Relaxed structures: CaNi2P2

One point defect at a time was put into CaNi2P2: Ca vacancy; Ni vacancy; Ca-on-Ni antisite. The perfect cell has 25 atoms. Its lattice was held, and the atoms relaxed.

A neutral Ca vacancy in CaNi2P2 (I4/mmm), 25-atom cell, relaxed in PBEsol (VASP):
{"group": "I4/m", "cell": {"a": 8.642, "c": 9.257}, "sites": [["Ca", "8h", 0.1012, 0.6994, 0.5], ["Ni", "4d", 0, 0.5, 0.25], ["Ni", "16i", 0.1008, 0.2004, 0.2501], ["P", "4e", 0, 0, 0.376], ["P", "16i", 0.0986, 0.7024, 0.1232]]}

A neutral Ni vacancy in CaNi2P2 (I4/mmm), 25-atom cell, relaxed in PBEsol (VASP):
{"group": "I-4", "cell": {"a": 8.642, "c": 9.257}, "sites": [["Ca", "2d", 0, 0.5, 0.75], ["Ca", "8g", 0.0988, 0.1958, 0.2451], ["Ni", "2b", 0, 0, 0.5], ["Ni", "8g", 0.0988, 0.7009, 0.4996], ["Ni", "8g", 0.1009, 0.6989, 0.0023], ["P", "4f", 0, 0.5, 0.1263], ["P", "8g", 0.0997, 0.2008, 0.8749], ["P", "8g", 0.1006, 0.2009, 0.6266]]}

A neutral Ca-on-Ni antisite in CaNi2P2 (I4/mmm), 25-atom cell, relaxed in PBEsol (VASP):
{"group": "I-4", "cell": {"a": 8.642, "c": 9.257}, "sites": [["Ca", "2a", 0, 0, 0], ["Ca", "2d", 0, 0.5, 0.75], ["Ca", "8g", 0.0975, 0.2005, 0.2561], ["Ni", "2b", 0, 0, 0.5], ["Ni", "8g", 0.0968, 0.698, 0.4981], ["Ni", "8g", 0.0992, 0.6972, 0.0043], ["P", "4f", 0, 0.5, 0.129], ["P", "8g", 0.1032, 0.2019, 0.6181], ["P", "8g", 0.109, 0.221, 0.857]]}
